Crystal record: YZrCoNiAl (Pmm2)

This crystal was derived from YZrCo2Al (Imm2) by making a 1 + 1 superlattice of Co and Ni (001) planes (on the ordered crystal's own axes).

Method
VASP relaxed the cell in r2SCAN, with PBE PAW potentials (Al, Co, Ni, Y_sv, Zr_sv), a 450 eV cutoff, Gaussian smearing of 0.1 eV. That geometry also served for the hybrid HSE06 (VASP). A copy was also relaxed with PBEsol (Quantum ESPRESSO) and the machine-learned potential PET-OMat-S.

Computing times, on virtual CPUs of a shared AMD EPYC server
Method | k-points | One run
r2SCAN (VASP) | 8×6×4 | not given
r2SCAN (GPAW) | 8×6×4 | 14 min on 8 CPUs
PBEsol (Quantum ESPRESSO) | 8×6×4 | not given
TM (VASP) | 8×6×4 | not given
r2SCAN+rVV10 (VASP) | 8×6×4 | not given
HSE06 (VASP) | 8×6×4 | not given
PET-OMat-S | n/a | under 1 s on 1 CPU
One run is the wall time to compute the 10-atom cell from scratch, at fixed geometry with those k-points, plus any analysis of its bands, orbitals and charges, which differs between methods. HSE06 (VASP) takes its exact exchange from every second k-point along each axis.

The properties listed below are for a state with no moment on Co or Ni. HSE06 tends to make a metal's bands too wide and its moments too large, so a GGA is often nearer to measurement. The density of states is a broadened average over interpolated bands, and can be 20% or more from the value at the Fermi level itself. The k-mesh alone can make changes of about 3% in the density of states, so its trend here is hardly resolved.

Properties
Formation energy (eV/atom): r2SCAN gives −0.404, PBEsol gives −0.438, PET-OMat-S gives −0.455
Volume per atom (Å³): r2SCAN gives 17.14, PBEsol gives 16.71, PET-OMat-S gives 17.34
Bulk modulus (GPa): PET-OMat-S gives 110
Density of states within 0.4 eV of E_F (states/eV per atom): r2SCAN gives 0.88, HSE06 gives 0.58, PBEsol gives 0.94

It has no band gap in r2SCAN. It has none in HSE06 either.

Stability
At 0 K, PET-OMat-S finds no imaginary vibration in a supercell of 40 atoms.

Structure
data_YZrCoNiAl
_symmetry_space_group_name_H-M 'Pmm2'
_symmetry_Int_Tables_number 25
_cell_length_a 4.109
_cell_length_b 5.301
_cell_length_c 7.868
_cell_angle_alpha 90
_cell_angle_beta 90
_cell_angle_gamma 90
loop_
_atom_site_label
_atom_site_fract_x
_atom_site_fract_y
_atom_site_fract_z
Al1 0.5 0 0.3011
Al2 0 0.5 0.7953
Ni1 0 0.2688 0.2939
Co1 0.5 0.2249 0.7924
Y1 0 0 0.0008
Y2 0.5 0.5 0.4986
Zr1 0.5 0.5 0.0782
Zr2 0 0 0.5987